Relaxed structures: Y8GaTe4S3

In Y8GaTe4S3, one Te atom in 8 (site 1 of 2) was replaced by P or Se. All runs used one cell of 32 atoms, in which the atoms and the lattice relaxed.

Y8GaTe4S3 (R-3m), relaxed in HSE06:
{"group": "R-3m", "cell": {"a": 8.206, "c": 21.001}, "sites": [["Ga", "3a", 0, 0, 0], ["S", "9e", 0, 0.5, 0], ["Te", "3b", 0, 0, 0.5], ["Te", "9d", 0, 0.5, 0.5], ["Y", "6c", 0, 0, 0.2647], ["Y", "18h", 0.0002, 0.5001, 0.7377]]}

P substituting for Te (site 1 of 2) in Y8GaTe4S3 (R-3m), 1 in 8, relaxed in r2SCAN:
{"group": "R-3m", "cell": {"a": 8.231, "c": 41.409}, "sites": [["Ga", "6c", 0, 0, 0.2467], ["P", "3b", 0, 0, 0.5], ["S", "18h", 0.0019, 0.5009, 0.7505], ["Te", "3a", 0, 0, 0], ["Te", "9d", 0, 0.5, 0.5], ["Te", "9e", 0, 0.5, 0], ["Y", "6c", 0, 0, 0.1185], ["Y", "6c", 0, 0, 0.3827], ["Y", "18h", 0.0071, 0.5035, 0.3821], ["Y", "18h", 0.0221, 0.5111, 0.1225]]}

P substituting for Te (site 1 of 2) in Y8GaTe4S3 (R-3m), 1 in 8, relaxed in PBEsol:
{"group": "R-3m", "cell": {"a": 8.109, "c": 40.895}, "sites": [["Ga", "6c", 0, 0, 0.2464], ["P", "3b", 0, 0, 0.5], ["S", "18h", 0.0005, 0.5003, 0.7506], ["Te", "3a", 0, 0, 0], ["Te", "9d", 0, 0.5, 0.5], ["Te", "9e", 0, 0.5, 0], ["Y", "6c", 0, 0, 0.1184], ["Y", "6c", 0, 0, 0.3826], ["Y", "18h", 0.0031, 0.5015, 0.382], ["Y", "18h", 0.0238, 0.5119, 0.1227]]}

P substituting for Te (site 1 of 2) in Y8GaTe4S3 (R-3m), 1 in 8, relaxed in HSE06:
{"group": "R-3m", "cell": {"a": 8.199, "c": 41.303}, "sites": [["Ga", "6c", 0, 0, 0.2535], ["P", "3a", 0, 0, 0], ["S", "18h", 0.0015, 0.5007, 0.2505], ["Te", "3b", 0, 0, 0.5], ["Te", "9d", 0, 0.5, 0.5], ["Te", "9e", 0, 0.5, 0], ["Y", "6c", 0, 0, 0.1173], ["Y", "6c", 0, 0, 0.3815], ["Y", "18h", 0.0069, 0.5034, 0.8821], ["Y", "18h", 0.0228, 0.5114, 0.6225]]}

Se substituting for Te (site 1 of 2) in Y8GaTe4S3 (R-3m), 1 in 8, relaxed in r2SCAN:
{"group": "R-3m", "cell": {"a": 8.215, "c": 41.822}, "sites": [["Ga", "6c", 0, 0, 0.2481], ["S", "18h", 0.0009, 0.5005, 0.7503], ["Se", "3b", 0, 0, 0.5], ["Te", "3a", 0, 0, 0], ["Te", "9d", 0, 0.5, 0.5], ["Te", "9e", 0, 0.5, 0], ["Y", "6c", 0, 0, 0.118], ["Y", "6c", 0, 0, 0.3827], ["Y", "18h", 0.0038, 0.5019, 0.3817], ["Y", "18h", 0.0098, 0.5049, 0.1202]]}

Se substituting for Te (site 1 of 2) in Y8GaTe4S3 (R-3m), 1 in 8, relaxed in PBEsol:
{"group": "R-3m", "cell": {"a": 8.088, "c": 41.33}, "sites": [["Ga", "6c", 0, 0, 0.2479], ["S", "18h", 0.0002, 0.5001, 0.7504], ["Se", "3b", 0, 0, 0.5], ["Te", "3a", 0, 0, 0], ["Te", "9d", 0, 0.5, 0.5], ["Te", "9e", 0, 0.5, 0], ["Y", "6c", 0, 0, 0.118], ["Y", "6c", 0, 0, 0.3826], ["Y", "18h", 0.0007, 0.5003, 0.3815], ["Y", "18h", 0.0126, 0.5063, 0.1206]]}

Se substituting for Te (site 1 of 2) in Y8GaTe4S3 (R-3m), 1 in 8, relaxed in HSE06:
{"group": "R-3m", "cell": {"a": 8.181, "c": 41.719}, "sites": [["Ga", "6c", 0, 0, 0.248], ["S", "18h", 0.0007, 0.5004, 0.7503], ["Se", "3b", 0, 0, 0.5], ["Te", "3a", 0, 0, 0], ["Te", "9d", 0, 0.5, 0.5], ["Te", "9e", 0, 0.5, 0], ["Y", "6c", 0, 0, 0.1179], ["Y", "6c", 0, 0, 0.3827], ["Y", "18h", 0.0033, 0.5016, 0.3816], ["Y", "18h", 0.0104, 0.5052, 0.1202]]}
